Relaxed structures: Ir7Rh

In Ir7Rh, every Ir atom was replaced by Zn, Ru or Au. Each began in the structure of Ir7Rh, and the atoms and the lattice relaxed within its symmetry.

Ir7Rh (Fm-3m), relaxed in MS2 (VASP):
{"group": "Fm-3m", "cell": {"a": 7.632}, "sites": [["Ir", "4b", 0, 0, 0.5], ["Ir", "24d", 0, 0.25, 0.25], ["Rh", "4a", 0, 0, 0]]}

Ir7Rh (Fm-3m), relaxed in OFR2 (VASP):
{"group": "Fm-3m", "cell": {"a": 7.663}, "sites": [["Ir", "4b", 0, 0, 0.5], ["Ir", "24d", 0, 0.25, 0.25], ["Rh", "4a", 0, 0, 0]]}

Zn7Rh (Fm-3m), relaxed in MS2 (VASP):
{"group": "Fm-3m", "cell": {"a": 7.556}, "sites": [["Rh", "4a", 0, 0, 0], ["Zn", "4b", 0, 0, 0.5], ["Zn", "24d", 0, 0.25, 0.25]]}

Zn7Rh (Fm-3m), relaxed in OFR2 (VASP):
{"group": "Fm-3m", "cell": {"a": 7.559}, "sites": [["Rh", "4a", 0, 0, 0], ["Zn", "4b", 0, 0, 0.5], ["Zn", "24d", 0, 0.25, 0.25]]}

Ru7Rh (Fm-3m), relaxed in MS2 (VASP):
{"group": "Fm-3m", "cell": {"a": 7.517}, "sites": [["Rh", "4a", 0, 0, 0], ["Ru", "4b", 0, 0, 0.5], ["Ru", "24d", 0, 0.25, 0.25]]}

Ru7Rh (Fm-3m), relaxed in OFR2 (VASP):
{"group": "Fm-3m", "cell": {"a": 7.55}, "sites": [["Rh", "4a", 0, 0, 0], ["Ru", "4b", 0, 0, 0.5], ["Ru", "24d", 0, 0.25, 0.25]]}

Au7Rh (Fm-3m), relaxed in MS2 (VASP):
{"group": "Fm-3m", "cell": {"a": 8.074}, "sites": [["Au", "4b", 0, 0, 0.5], ["Au", "24d", 0, 0.25, 0.25], ["Rh", "4a", 0, 0, 0]]}

Au7Rh (Fm-3m), relaxed in OFR2 (VASP):
{"group": "Fm-3m", "cell": {"a": 8.112}, "sites": [["Au", "4b", 0, 0, 0.5], ["Au", "24d", 0, 0.25, 0.25], ["Rh", "4a", 0, 0, 0]]}

Au7Rh (Fm-3m), held on the lattice of Ir7Rh, relaxed in r2SCAN (our DFT code):
{"group": "Fm-3m", "cell": {"a": 7.677}, "sites": [["Au", "4b", 0, 0, 0.5], ["Au", "24d", 0, 0.25, 0.25], ["Rh", "4a", 0, 0, 0]]}

Au7Rh (Fm-3m), held on the lattice of Ir7Rh, relaxed in PBEsol (our DFT code):
{"group": "Fm-3m", "cell": {"a": 7.647}, "sites": [["Au", "4b", 0, 0, 0.5], ["Au", "24d", 0, 0.25, 0.25], ["Rh", "4a", 0, 0, 0]]}

Au7Rh (Fm-3m), held on the lattice of Ir7Rh, relaxed in MS2 (VASP):
{"group": "Fm-3m", "cell": {"a": 7.632}, "sites": [["Au", "4b", 0, 0, 0.5], ["Au", "24d", 0, 0.25, 0.25], ["Rh", "4a", 0, 0, 0]]}

Au7Rh (Fm-3m), held on the lattice of Ir7Rh, relaxed in OFR2 (VASP):
{"group": "Fm-3m", "cell": {"a": 7.663}, "sites": [["Au", "4b", 0, 0, 0.5], ["Au", "24d", 0, 0.25, 0.25], ["Rh", "4a", 0, 0, 0]]}
